Relaxed structures from a DFT study of Ag on In's site in InAs (F-43m)

They can include metastable forms and reference structures, such as a clean host or a free molecule. Learned potentials proposed many of the starting structures, and made any amorphous part.

A periodic cell (InAs), relaxed in r2SCAN+rVV10:
{"group": "Cm", "cell": {"a": 7.449, "b": 4.301, "c": 4.301, "beta": 125.26}, "sites": [["As", "2a", 0.2502, 0.5, 0.2501], ["In", "2a", 0.4998, 0.5, 0.9999]]}

A periodic cell (1 Ag, 27 As and 26 In atoms, charge -2), relaxed in r2SCAN+rVV10:
54
Lattice="9.1235 0 -9.1235 0 9.1235 -9.1235 9.1235 9.1235 0" pbc="T T T"
In 12.129 12.13 -18.195
In 15.24 15.241 -18.181
As 10.573 10.585 -16.8
As 16.769 16.787 -16.766
As 13.681 13.673 -16.739
In 12.122 9.188 -15.247
In 9.17 12.126 -15.245
In 15.191 12.169 -15.189
In 12.167 15.184 -15.202
In 18.184 15.241 -15.232
In 15.225 18.196 -15.226
As 10.642 7.603 -13.707
As 7.591 10.648 -13.701
As 13.686 10.613 -13.686
As 10.629 13.67 -13.695
As 16.738 13.674 -13.679
As 13.684 16.713 -13.686
In 12.162 6.106 -12.157
In 9.123 9.129 -12.184
In 6.094 12.176 -12.154
In 12.18 12.168 -12.183
In 15.204 15.188 -12.166
In 15.249 9.185 -12.12
In 18.198 12.129 -12.127
In 9.194 15.238 -12.132
In 12.148 18.198 -12.142
As 10.652 4.547 -10.652
As 4.549 10.651 -10.653
As 7.602 7.601 -10.644
As 13.709 7.603 -10.638
As 10.644 10.645 -10.645
As 16.791 10.591 -10.574
As 7.607 13.713 -10.642
As 13.685 13.677 -10.635
As 10.606 16.787 -10.602
In 15.236 12.133 -9.174
In 12.136 15.242 -9.181
In 9.123 6.061 -9.123
In 6.064 9.129 -9.122
In 12.183 9.127 -9.12
In 9.126 12.189 -9.12
Ag 9.123 18.243 -9.125
As 7.592 4.547 -7.596
As 4.541 7.603 -7.603
As 10.643 7.598 -7.602
As 7.603 10.645 -7.6
As 13.698 10.649 -7.594
As 10.644 13.713 -7.6
In 3.035 3.051 -6.087
In 6.09 6.105 -6.083
In 9.125 9.126 -6.058
As 4.562 4.571 -4.559
As 7.608 7.601 -4.534
As 10.653 10.649 -4.545

A periodic cell (1 Ag, 27 As and 26 In atoms), relaxed in r2SCAN+rVV10:
54
Lattice="9.1235 0 -9.1235 0 9.1235 -9.1235 9.1235 9.1235 0" pbc="T T T"
In 12.123 12.156 -18.192
In 15.221 15.22 -18.233
As 10.56 10.557 -16.804
As 16.782 16.713 -16.77
As 13.676 13.686 -16.723
In 9.115 6.096 -15.207
In 12.128 9.197 -15.235
In 9.176 12.157 -15.245
In 15.193 12.175 -15.194
As 10.655 7.602 -13.696
As 7.62 10.647 -13.697
As 13.686 10.626 -13.684
As 10.651 13.683 -13.697
As 16.716 13.69 -13.677
As 13.682 16.757 -13.687
In 6.076 6.11 -12.167
In 12.168 6.1 -12.16
In 9.133 9.125 -12.172
In 12.178 12.173 -12.176
In 9.144 15.214 -12.156
In 15.243 9.189 -12.131
In 18.193 12.163 -12.13
As 10.648 4.546 -10.65
As 13.704 7.602 -10.65
As 13.689 13.69 -10.65
As 7.607 7.606 -10.639
As 4.549 10.647 -10.624
As 10.649 10.644 -10.648
As 16.802 10.567 -10.572
As 7.6 13.673 -10.648
As 10.593 16.714 -10.594
In 15.241 12.161 -9.177
In 3.032 6.101 -9.127
In 9.123 6.07 -9.124
In 6.075 9.125 -9.111
In 12.174 9.122 -9.132
In 9.126 12.173 -9.12
Ag 9.118 18.201 -9.127
As 7.595 4.546 -7.599
As 4.548 7.605 -7.589
As 10.636 7.604 -7.609
As 7.599 10.645 -7.596
As 13.698 10.645 -7.623
As 10.652 13.673 -7.593
In 6.129 0.022 -6.126
In 3.049 3.04 -6.076
In 6.084 6.1 -6.079
In 12.168 6.103 -6.081
In 9.115 9.121 -6.071
As 4.563 4.554 -4.56
As 7.597 7.598 -4.543
As 10.625 10.647 -4.549
In 2.996 0.024 -2.995
In 6.081 3.042 -3.042

A periodic cell (1 Ag, 27 As and 26 In atoms, atomic moments summing to 1.2 μB), relaxed in r2SCAN+rVV10:
54
Lattice="9.1235 0 -9.1235 0 9.1235 -9.1235 9.1235 9.1235 0" pbc="T T T"
In 12.136 12.127 -18.216
As 10.586 10.545 -16.784
As 13.679 13.674 -16.732
As 16.735 16.768 -16.745
In 9.116 6.124 -15.209
In 12.15 9.177 -15.22
In 9.161 12.126 -15.233
In 15.207 12.174 -15.206
As 10.655 7.611 -13.683
As 7.604 10.65 -13.679
As 13.684 10.651 -13.686
As 10.639 13.674 -13.69
As 16.733 13.676 -13.68
As 13.685 16.705 -13.684
In 6.09 6.076 -12.154
In 12.162 6.088 -12.159
In 9.125 9.126 -12.164
In 15.211 9.161 -12.159
In 12.164 12.173 -12.163
In 18.235 12.134 -12.136
As 10.647 4.541 -10.64
As 7.609 7.597 -10.64
As 13.683 7.607 -10.649
As 4.569 10.649 -10.642
As 10.64 10.647 -10.64
As 16.763 10.555 -10.607
As 7.607 13.708 -10.639
As 13.69 13.674 -10.635
As 10.624 16.768 -10.635
In 3.035 6.125 -9.126
In 9.124 6.067 -9.122
In 15.211 6.114 -9.109
In 6.085 9.125 -9.123
In 12.163 9.124 -9.124
In 15.234 12.133 -9.129
In 9.124 12.183 -9.122
Ag 9.114 18.207 -9.131
As 7.609 4.54 -7.597
As 4.565 7.612 -7.591
As 10.639 7.596 -7.606
As 7.606 10.647 -7.606
As 13.675 10.646 -7.6
As 10.639 13.709 -7.606
In 6.083 0.017 -6.076
In 3.038 3.07 -6.084
In 6.089 6.087 -6.084
In 12.159 6.074 -6.088
In 9.122 9.124 -6.081
As 4.563 4.566 -4.56
As 7.596 7.606 -4.561
As 10.645 10.647 -4.57
In 3.046 0.018 -3.04
In 6.091 3.065 -3.032
In 9.14 6.113 -3.037

A periodic cell (1 Ag, 27 As and 26 In atoms, charge -1, atomic moments summing to 0.6 μB), relaxed in r2SCAN+rVV10:
54
Lattice="9.1235 0 -9.1235 0 9.1235 -9.1235 9.1235 9.1235 0" pbc="T T T"
In 12.127 12.15 -18.19
In 15.231 15.228 -18.21
As 10.572 10.577 -16.794
As 16.779 16.74 -16.759
As 13.682 13.685 -16.726
In 6.121 9.127 -15.234
In 12.13 9.197 -15.234
In 9.174 12.15 -15.243
In 15.194 12.173 -15.189
In 12.17 15.212 -15.202
In 18.226 15.226 -15.208
As 10.654 7.61 -13.694
As 13.692 10.624 -13.679
As 7.611 10.657 -13.692
As 10.646 13.681 -13.693
As 16.726 13.687 -13.675
As 13.684 16.745 -13.684
In 6.078 6.092 -12.164
In 12.17 6.11 -12.15
In 9.128 9.128 -12.172
In 6.09 12.178 -12.155
In 12.181 12.17 -12.178
In 3.01 9.129 -12.123
In 15.256 9.195 -12.117
In 18.2 12.156 -12.125
In 9.166 15.223 -12.145
As 10.653 4.555 -10.647
As 7.605 7.607 -10.639
As 13.713 7.611 -10.64
As 10.65 10.647 -10.644
As 16.808 10.587 -10.564
As 4.553 10.657 -10.631
As 7.61 13.694 -10.638
As 13.689 13.687 -10.642
As 10.606 16.739 -10.593
In 15.243 12.154 -9.171
In 3.033 6.105 -9.139
In 9.124 6.07 -9.121
In 6.072 9.128 -9.113
In 12.181 9.127 -9.122
In 9.132 12.178 -9.114
Ag 9.128 18.216 -9.118
As 7.595 4.556 -7.594
As 4.549 7.611 -7.589
As 10.642 7.606 -7.604
As 7.603 10.648 -7.595
As 13.7 10.655 -7.607
As 10.653 13.691 -7.591
In 3.051 3.051 -6.071
In 6.093 6.11 -6.074
In 9.124 9.127 -6.063
As 4.568 4.573 -4.553
As 7.608 7.609 -4.533
As 10.639 10.656 -4.545

A periodic cell (1 Ag, 64 As and 63 In atoms), relaxed in r2SCAN+rVV10:
128
Lattice="-12.1647 0 12.1647 0 12.1647 12.1647 -12.1647 12.1647 0" pbc="T T T"
In -6.08 6.087 0.006
In -2.983 0.004 2.984
In -9.122 6.079 3.044
In -6.095 9.136 3.04
As -10.631 10.646 4.541
As -13.66 13.688 4.535
As -4.558 4.555 4.557
As -7.601 7.598 4.564
In -6.083 0.018 6.082
In -12.16 6.086 6.086
In -6.082 6.08 6.083
In -0.007 6.084 6.077
In -15.2 9.137 6.076
In -9.125 9.135 6.073
In -3.039 9.134 6.093
In -12.154 12.159 6.062
In -15.193 15.199 6.065
As -7.608 4.555 7.607
As -10.635 7.604 7.602
As -4.563 7.597 7.602
As -13.677 10.649 7.603
As -7.601 10.639 7.603
As -16.723 13.691 7.608
As -10.642 13.685 7.593
As -13.688 16.719 7.599
In -9.133 6.078 9.132
In -3.042 6.08 9.123
In -18.256 9.139 9.132
In -12.163 9.121 9.123
In -6.069 9.135 9.127
In -15.203 12.165 9.127
In -9.118 12.17 9.118
In -18.267 15.198 9.139
In -12.159 15.206 9.12
In -9.184 0.005 9.18
As -10.649 4.539 10.645
As -13.686 7.599 10.644
As -7.602 7.605 10.635
As -10.641 10.646 10.641
As -4.536 10.646 10.633
As -13.684 13.689 10.646
As -7.593 13.684 10.642
As -16.731 16.718 10.642
As -10.646 16.729 10.646
As -13.691 19.762 10.636
As -16.727 10.65 10.654
As -19.797 13.686 10.671
In -12.167 6.068 12.163
In -6.087 6.085 12.158
In -15.206 9.121 12.167
In -9.125 9.121 12.163
In -18.269 12.159 12.178
In -12.165 12.165 12.165
In -6.061 12.158 12.152
In -21.331 15.197 12.227
In -15.21 15.206 12.171
In -9.119 15.206 12.159
In -12.163 18.265 12.166
In -15.188 21.3 12.177
Ag -12.167 24.299 12.164
As -22.88 13.614 13.622
As -13.622 22.794 13.63
As -13.684 4.539 13.682
As -16.728 7.605 13.694
As -10.646 7.598 13.684
As -19.793 10.648 13.699
As -13.689 10.646 13.689
As -7.604 10.649 13.676
As -16.736 13.685 13.688
As -10.646 13.689 13.684
As -4.533 13.687 13.658
As -19.766 16.736 13.689
As -13.683 16.729 13.684
As -7.598 16.719 13.688
As -16.732 19.762 13.683
As -10.636 19.765 13.696
In -15.198 6.078 15.197
In -12.167 9.121 15.205
In -6.075 9.138 15.198
In -21.321 12.235 15.179
In -15.211 12.17 15.212
In -9.127 12.164 15.203
In -24.267 15.2 15.169
In -18.257 15.211 15.213
In -12.17 15.206 15.211
In -6.064 15.197 15.191
In -21.281 18.26 15.214
In -15.205 18.253 15.207
In -12.178 21.299 15.198
As -13.694 7.604 16.727
As -16.728 10.639 16.729
As -10.653 10.649 16.727
As -19.762 13.679 16.733
As -13.688 13.684 16.737
As -7.607 13.69 16.722
As -22.805 16.738 16.73
As -16.727 16.73 16.726
As -10.642 16.719 16.732
As -19.76 19.788 16.733
As -13.684 19.762 16.735
As -16.709 22.826 16.709
In -18.248 12.168 18.247
In -21.281 15.212 18.239
In -18.248 18.254 18.247
In -9.13 9.137 18.253
In -12.176 12.158 18.268
In -15.214 15.211 18.256
In -9.138 15.198 18.264
As -13.697 10.644 19.791
As -16.732 13.676 19.762
As -10.672 13.69 19.794
As -19.767 16.73 19.769
As -13.691 16.74 19.762
As -22.809 19.758 19.758
As -16.736 19.789 19.761
As -19.787 22.826 19.785
In -15.173 12.231 21.316
In -18.237 15.21 21.28
In -12.232 15.2 21.323
In -21.287 18.254 21.29
In -15.216 18.26 21.28
In -24.314 21.295 21.297
As -16.731 16.737 22.806
As -19.764 19.766 22.812
As -13.617 13.613 22.87
As -22.874 22.795 22.864
In -15.166 15.197 24.264
In -21.306 21.304 24.32

A periodic cell (1 Ag, 64 As and 63 In atoms, charge -1, atomic moments summing to 0.6 μB), relaxed in r2SCAN+rVV10:
128
Lattice="-12.1647 0 12.1647 0 12.1647 12.1647 -12.1647 12.1647 0" pbc="T T T"
In -6.079 6.085 0.004
In -6.064 3.035 3.029
In -9.127 6.092 3.038
As -10.638 10.651 4.537
As -13.671 13.692 4.535
As -4.559 4.565 4.56
As -7.603 7.607 4.563
In -6.083 0.013 6.082
In -9.136 3.035 6.1
In -3.029 3.036 6.066
In -12.162 6.084 6.087
In -6.082 6.088 6.084
In -0.003 6.082 6.077
In -15.204 9.129 6.075
In -9.131 9.141 6.071
In -12.16 12.164 6.056
As -7.605 4.564 7.606
As -10.634 7.606 7.601
As -4.56 7.606 7.604
As -13.68 10.649 7.599
As -7.599 10.64 7.603
As -16.725 13.695 7.606
As -10.643 13.686 7.592
As -13.69 16.726 7.602
In -6.1 3.035 9.137
In -9.134 6.076 9.136
In -3.035 6.092 9.13
In -18.256 9.13 9.128
In -12.165 9.12 9.121
In -6.064 9.143 9.134
In -15.206 12.164 9.124
In -9.118 12.171 9.117
In -12.159 15.209 9.118
As -10.646 4.54 10.645
As -13.685 7.598 10.644
As -7.599 7.608 10.634
As -10.64 10.645 10.64
As -4.531 10.651 10.641
As -13.685 13.69 10.644
As -7.592 13.685 10.643
As -16.728 16.725 10.639
As -10.644 16.733 10.646
As -13.686 19.778 10.642
As -16.731 10.649 10.65
As -19.796 13.691 10.661
In -12.167 6.06 12.163
In -6.086 6.084 12.161
In -15.208 9.12 12.164
In -9.122 9.119 12.165
In -18.274 12.163 12.171
In -12.164 12.165 12.165
In -6.056 12.162 12.159
In -21.33 15.188 12.224
In -15.211 15.209 12.171
In -9.117 15.209 12.16
In -12.163 18.269 12.167
In -15.184 21.306 12.192
Ag -12.163 24.307 12.165
As -22.875 13.625 13.624
As -13.63 22.815 13.634
As -13.685 4.541 13.684
As -16.729 7.607 13.696
As -10.647 7.596 13.683
As -13.689 10.645 13.689
As -7.599 10.648 13.679
As -19.795 10.652 13.693
As -16.737 13.686 13.687
As -10.644 13.69 13.686
As -4.533 13.691 13.669
As -19.765 16.734 13.681
As -13.683 16.733 13.685
As -7.601 16.726 13.692
As -16.732 19.762 13.68
As -10.641 19.78 13.691
In -15.194 6.077 15.195
In -18.261 9.142 15.199
In -12.164 9.119 15.207
In -6.075 9.128 15.202
In -21.324 12.232 15.173
In -15.212 12.171 15.213
In -9.123 12.163 15.206
In -24.272 15.189 15.166
In -18.26 15.21 15.213
In -12.17 15.209 15.213
In -21.284 18.246 15.21
In -15.208 18.254 15.21
In -12.192 21.306 15.192
In -15.158 24.317 15.158
As -13.695 7.607 16.729
As -16.727 10.64 16.73
As -10.65 10.648 16.73
As -19.763 13.675 16.732
As -13.686 13.685 16.738
As -7.605 13.696 16.724
As -22.813 16.734 16.729
As -16.725 16.725 16.726
As -10.638 16.726 16.729
As -19.764 19.777 16.728
As -13.68 19.762 16.734
As -16.717 22.823 16.716
In -18.245 12.171 18.249
In -21.282 15.21 18.234
In -18.247 18.247 18.247
In -15.195 9.142 18.264
In -9.125 9.128 18.253
In -12.169 12.163 18.273
In -15.213 15.21 18.261
As -13.687 10.649 19.796
As -16.727 13.674 19.766
As -10.66 13.693 19.796
As -19.768 16.725 19.768
As -13.682 16.735 19.764
As -22.812 19.759 19.758
As -16.732 19.779 19.765
As -19.779 22.824 19.778
In -15.166 12.23 21.325
In -18.234 15.209 21.281
In -12.226 15.19 21.326
In -15.213 18.248 21.282
In -21.284 18.254 21.285
In -24.298 21.302 21.304
In -21.338 24.318 21.336
As -16.73 16.734 22.812
As -19.763 19.764 22.815
As -13.618 13.625 22.873
As -22.864 22.814 22.86
In -15.166 15.188 24.268
In -21.307 21.308 24.304

A periodic cell (1 Ag, 64 As and 63 In atoms, charge -2), relaxed in r2SCAN+rVV10:
128
Lattice="-12.1647 0 12.1647 0 12.1647 12.1647 -12.1647 12.1647 0" pbc="T T T"
As -10.65 10.648 4.532
As -13.691 13.686 4.537
As -4.562 4.565 4.562
As -7.606 7.61 4.559
In -6.082 -0.001 6.082
In -6.082 6.092 6.083
In -9.139 9.143 6.066
In -12.169 12.166 6.052
In -15.194 15.198 6.07
As -7.602 4.565 7.603
As -10.64 7.604 7.599
As -4.558 7.61 7.607
As -13.685 10.646 7.596
As -7.601 10.642 7.601
As -16.727 13.691 7.602
As -10.649 13.682 7.596
As -13.69 16.731 7.603
In -9.135 6.073 9.134
In -12.169 9.119 9.119
In -6.066 9.143 9.139
In -15.21 12.161 9.12
In -9.12 12.17 9.119
In -18.258 15.199 9.135
In -12.161 15.211 9.119
In -15.189 18.267 9.139
As -10.641 4.538 10.642
As -13.682 7.595 10.647
As -7.6 7.604 10.64
As -16.733 10.646 10.645
As -10.643 10.643 10.643
As -19.791 13.687 10.639
As -13.686 13.687 10.643
As -7.596 13.682 10.649
As -16.725 16.731 10.64
As -10.646 16.734 10.646
As -13.681 19.799 10.648
As -4.532 10.646 10.651
In -12.165 6.051 12.164
In -15.21 9.12 12.161
In -9.121 9.119 12.168
In -18.276 12.166 12.162
In -12.165 12.165 12.165
In -6.054 12.166 12.168
Ag -0.001 12.161 12.163
In -21.322 15.17 12.218
In -15.209 15.211 12.169
In -9.119 15.211 12.161
In -18.248 18.246 12.17
In -12.164 18.277 12.166
In -15.173 21.321 12.228
As -22.87 13.635 13.622
As -13.642 22.865 13.639
As -13.688 4.538 13.687
As -16.73 7.604 13.69
As -10.648 7.595 13.682
As -19.797 10.647 13.68
As -13.686 10.643 13.686
As -7.597 10.645 13.685
As -16.733 13.683 13.682
As -10.643 13.687 13.687
As -4.538 13.687 13.691
As -19.766 16.726 13.677
As -13.682 16.734 13.684
As -7.603 16.732 13.691
As -16.732 19.761 13.682
As -10.647 19.8 13.683
In -15.195 6.073 15.194
In -18.263 9.143 15.191
In -12.161 9.12 15.21
In -21.33 12.224 15.163
In -15.209 12.17 15.211
In -9.12 12.161 15.21
In -24.277 15.169 15.169
In -18.258 15.206 15.209
In -12.168 15.211 15.211
In -6.071 15.198 15.194
In -21.288 18.234 15.206
In -15.211 18.252 15.213
In -9.139 18.268 15.191
In -18.242 21.28 15.209
In -12.229 21.323 15.171
In -15.181 24.27 15.179
As -13.69 7.604 16.73
As -16.728 10.642 16.729
As -10.645 10.645 16.733
As -19.769 13.674 16.725
As -13.68 13.682 16.735
As -7.602 13.692 16.728
As -22.818 16.725 16.726
As -16.725 16.718 16.728
As -10.639 16.732 16.727
As -19.77 19.761 16.724
As -13.681 19.762 16.732
As -16.735 22.808 16.734
In -18.247 12.175 18.247
In -21.286 15.206 18.235
In -24.323 18.245 18.244
In -18.247 18.242 18.247
In -12.171 18.246 18.249
In -15.21 21.281 18.241
In -15.19 9.143 18.264
In -12.161 12.165 18.278
In -15.208 15.205 18.26
In -9.135 15.198 18.26
In -21.284 21.28 18.252
As -13.678 10.646 19.798
As -16.724 13.673 19.771
As -10.638 13.686 19.793
As -19.768 16.718 19.768
As -13.676 16.725 19.769
As -22.811 19.76 19.762
As -16.724 19.761 19.77
As -19.759 22.808 19.759
In -15.164 12.222 21.331
In -18.236 15.205 21.285
In -12.217 15.168 21.325
In -15.207 18.234 21.287
In -21.281 18.252 21.282
In -24.264 21.321 21.322
In -18.252 21.28 21.284
In -21.313 24.27 21.315
As -16.728 16.726 22.817
As -19.763 19.762 22.813
As -13.625 13.634 22.871
As -22.854 22.866 22.852
In -15.172 15.17 24.276
In -18.246 18.247 24.323
In -21.322 21.324 24.266

A periodic cell (64 As and 64 In atoms), relaxed in r2SCAN+rVV10:
128
Lattice="-12.1647 0 12.1647 0 12.1647 12.1647 -12.1647 12.1647 0" pbc="T T T"
In 0 0 0
In -3.041 3.041 0
In -6.082 6.082 0
In -9.123 9.124 0
In -3.041 0 3.041
In -6.082 3.041 3.041
In 0 3.041 3.041
In -9.123 6.082 3.041
In -3.041 6.082 3.041
In -12.165 9.124 3.041
In -6.082 9.124 3.041
In -9.124 12.165 3.041
As -4.562 4.561 4.562
As -7.603 7.603 4.562
As -10.644 10.644 4.562
As -13.685 13.685 4.562
In -6.082 0 6.082
In -9.123 3.041 6.082
In -3.041 3.041 6.082
In -12.165 6.082 6.082
In -6.082 6.082 6.082
In 0 6.082 6.082
In -15.206 9.124 6.082
In -9.123 9.123 6.082
In -3.041 9.124 6.082
In -12.165 12.165 6.082
In -6.082 12.165 6.082
In -9.124 15.206 6.082
As -7.603 4.561 7.603
As -10.644 7.603 7.603
As -4.562 7.603 7.603
As -13.685 10.644 7.603
As -7.603 10.644 7.603
As -16.726 13.685 7.603
As -10.644 13.685 7.603
As -13.685 16.726 7.603
In -9.123 0 9.123
In -12.165 3.041 9.123
In -6.082 3.041 9.123
In -15.206 6.082 9.123
In -9.123 6.082 9.123
In -3.041 6.082 9.123
In -18.247 9.124 9.124
In -12.165 9.124 9.123
In -6.082 9.124 9.123
In 0 9.124 9.123
In -15.206 12.165 9.123
In -9.123 12.165 9.123
In -3.041 12.165 9.123
In -12.165 15.206 9.123
In -6.082 15.206 9.123
In -9.124 18.247 9.124
As -10.644 4.562 10.644
As -13.685 7.603 10.644
As -7.603 7.603 10.644
As -16.726 10.644 10.644
As -10.644 10.644 10.644
As -4.562 10.644 10.644
As -19.767 13.685 10.644
As -13.685 13.685 10.644
As -7.603 13.685 10.644
As -16.726 16.726 10.644
As -10.644 16.726 10.644
As -13.685 19.767 10.644
In -9.123 3.041 12.165
In -12.165 6.082 12.165
In -6.082 6.082 12.164
In -15.206 9.124 12.165
In -9.123 9.124 12.165
In -3.041 9.124 12.165
In -18.247 12.165 12.165
In -12.165 12.165 12.165
In -6.082 12.165 12.165
In -15.206 15.206 12.165
In -9.123 15.206 12.165
In -12.165 18.247 12.165
As -13.685 4.561 13.685
As -16.726 7.603 13.685
As -10.644 7.603 13.685
As -19.768 10.644 13.685
As -13.685 10.644 13.685
As -7.603 10.644 13.685
As -22.809 13.685 13.685
As -16.726 13.685 13.685
As -10.644 13.685 13.685
As -4.562 13.685 13.685
As -19.768 16.726 13.685
As -13.685 16.727 13.685
As -7.603 16.726 13.685
As -16.726 19.767 13.685
As -10.644 19.767 13.685
As -13.685 22.809 13.685
In -9.124 6.082 15.206
In -12.165 9.124 15.206
In -6.082 9.124 15.206
In -15.206 12.165 15.206
In -9.123 12.165 15.206
In -18.247 15.206 15.206
In -12.165 15.206 15.206
In -15.206 18.247 15.206
As -13.685 7.603 16.727
As -16.726 10.644 16.726
As -10.644 10.644 16.727
As -19.768 13.685 16.726
As -13.685 13.685 16.726
As -7.603 13.685 16.726
As -22.809 16.726 16.727
As -16.726 16.726 16.726
As -10.644 16.726 16.727
As -19.768 19.767 16.727
As -13.685 19.767 16.727
As -16.726 22.809 16.726
In -9.124 9.124 18.247
In -12.165 12.165 18.247
In -15.206 15.206 18.247
In -18.247 18.247 18.247
As -13.685 10.644 19.768
As -16.726 13.685 19.768
As -10.644 13.685 19.767
As -19.768 16.726 19.768
As -13.685 16.726 19.768
As -22.809 19.767 19.768
As -16.726 19.767 19.768
As -19.768 22.809 19.768
As -13.685 13.685 22.809
As -16.727 16.726 22.809
As -19.768 19.767 22.809
As -22.809 22.808 22.809

A periodic cell (InAs), relaxed in HSE06:
{"group": "Cm", "cell": {"a": 7.449, "b": 4.301, "c": 4.301, "beta": 125.26}, "sites": [["As", "2a", 0.2502, 0.5, 0.2501], ["In", "2a", 0.4998, 0.5, 0.9999]]}

A periodic cell (1 Ag, 27 As and 26 In atoms), relaxed in HSE06:
54
Lattice="9.1235 0 -9.1235 0 9.1235 -9.1235 9.1235 9.1235 0" pbc="T T T"
In 12.122 12.16 -18.191
In 15.216 15.214 -18.243
As 10.568 10.567 -16.794
As 16.778 16.695 -16.765
As 13.678 13.688 -16.722
In 9.125 6.088 -15.201
In 12.13 9.196 -15.235
In 9.179 12.162 -15.244
In 15.191 12.172 -15.194
As 10.659 7.605 -13.695
As 7.625 10.649 -13.697
As 13.685 10.628 -13.685
As 10.652 13.686 -13.693
As 16.713 13.69 -13.68
As 13.682 16.752 -13.687
In 6.08 6.108 -12.164
In 12.167 6.098 -12.158
In 9.134 9.122 -12.171
In 12.178 12.171 -12.177
In 9.131 15.209 -12.163
In 15.241 9.192 -12.134
In 18.192 12.169 -12.13
As 13.704 7.606 -10.654
As 13.688 13.691 -10.652
As 10.646 4.548 -10.646
As 7.607 7.61 -10.637
As 4.547 10.648 -10.619
As 10.651 10.645 -10.649
As 16.794 10.577 -10.583
As 7.599 13.668 -10.649
As 10.597 16.695 -10.6
In 15.243 12.166 -9.176
In 3.036 6.094 -9.118
In 9.123 6.073 -9.124
In 6.074 9.123 -9.11
In 12.174 9.12 -9.133
In 9.126 12.166 -9.12
Ag 9.117 18.205 -9.128
As 7.6 4.549 -7.6
As 4.547 7.607 -7.587
As 10.637 7.607 -7.609
As 7.597 10.646 -7.595
As 13.701 10.646 -7.626
As 10.653 13.667 -7.592
In 6.131 0.03 -6.126
In 3.052 3.036 -6.073
In 6.085 6.098 -6.082
In 12.165 6.102 -6.084
In 9.114 9.12 -6.072
As 4.563 4.558 -4.559
As 7.593 7.603 -4.545
As 10.621 10.649 -4.548
In 2.995 0.031 -2.994
In 6.077 3.037 -3.044

A periodic cell (1 Ag, 27 As and 26 In atoms, charge -1, net moment 1 μB), relaxed in HSE06:
54
Lattice="9.1235 0 -9.1235 0 9.1235 -9.1235 9.1235 9.1235 0" pbc="T T T"
In 12.127 12.152 -18.187
In 15.224 15.221 -18.219
As 10.58 10.588 -16.785
As 16.773 16.722 -16.754
As 13.684 13.688 -16.725
In 9.11 6.096 -15.203
In 12.131 9.198 -15.234
In 9.179 12.153 -15.241
In 15.194 12.173 -15.188
In 12.169 15.21 -15.202
As 10.657 7.612 -13.694
As 13.69 10.629 -13.679
As 7.617 10.659 -13.692
As 10.646 13.686 -13.688
As 16.726 13.689 -13.677
As 13.685 16.745 -13.683
In 6.081 6.091 -12.162
In 9.13 9.127 -12.172
In 6.085 12.171 -12.158
In 12.181 12.171 -12.176
In 9.154 15.218 -12.151
In 12.168 6.107 -12.15
In 15.251 9.197 -12.121
In 18.198 12.159 -12.124
As 10.652 4.556 -10.643
As 7.606 7.609 -10.638
As 13.712 7.614 -10.643
As 10.652 10.648 -10.644
As 16.797 10.598 -10.577
As 4.552 10.658 -10.626
As 7.606 13.688 -10.641
As 13.69 13.689 -10.642
As 10.612 16.721 -10.599
In 15.246 12.157 -9.172
In 3.038 6.097 -9.131
In 9.125 6.071 -9.12
In 6.073 9.127 -9.112
In 12.181 9.126 -9.122
In 9.131 12.174 -9.116
Ag 9.126 18.22 -9.12
As 7.6 4.556 -7.594
As 4.548 7.614 -7.587
As 10.643 7.608 -7.603
As 7.603 10.649 -7.593
As 13.703 10.657 -7.611
As 10.654 13.687 -7.589
In 6.123 0.011 -6.111
In 3.053 3.046 -6.07
In 6.094 6.107 -6.078
In 9.124 9.126 -6.064
As 4.568 4.575 -4.553
As 7.603 7.612 -4.536
As 10.636 10.659 -4.544
In 3.009 0.013 -2.999

A periodic cell (1 Ag, 27 As and 26 In atoms, charge -2), relaxed in HSE06:
54
Lattice="9.1235 0 -9.1235 0 9.1235 -9.1235 9.1235 9.1235 0" pbc="T T T"
In 12.13 12.131 -18.193
In 15.237 15.239 -18.18
As 10.58 10.592 -16.792
As 16.761 16.778 -16.757
As 13.681 13.674 -16.739
In 12.123 9.19 -15.247
In 9.174 12.128 -15.244
In 15.191 12.169 -15.189
In 12.169 15.184 -15.201
In 18.184 15.238 -15.232
In 15.225 18.195 -15.225
As 10.642 7.604 -13.708
As 7.593 10.649 -13.702
As 13.684 10.617 -13.685
As 10.63 13.672 -13.692
As 16.737 13.676 -13.68
As 13.684 16.716 -13.686
In 12.159 6.105 -12.155
In 9.122 9.127 -12.183
In 6.094 12.174 -12.154
In 12.179 12.169 -12.182
In 15.201 15.188 -12.168
In 15.248 9.189 -12.121
In 18.197 12.132 -12.129
In 9.193 15.238 -12.132
In 12.148 18.195 -12.142
As 4.547 10.65 -10.651
As 10.65 4.546 -10.649
As 7.601 7.599 -10.645
As 13.709 7.603 -10.64
As 10.645 10.645 -10.646
As 16.786 10.601 -10.581
As 7.606 13.714 -10.641
As 13.686 13.676 -10.635
As 10.614 16.778 -10.609
In 15.236 12.134 -9.175
In 12.138 15.24 -9.184
In 9.123 6.062 -9.122
In 6.065 9.127 -9.123
In 12.183 9.127 -9.12
In 9.126 12.187 -9.121
Ag 9.123 18.238 -9.125
As 7.594 4.545 -7.598
As 4.539 7.604 -7.604
As 10.644 7.598 -7.601
As 7.603 10.645 -7.6
As 13.699 10.65 -7.593
As 10.644 13.713 -7.602
In 6.092 6.105 -6.086
In 9.126 9.126 -6.06
In 12.157 12.174 -6.087
As 4.563 4.574 -4.56
As 7.607 7.603 -4.534
As 10.653 10.648 -4.543
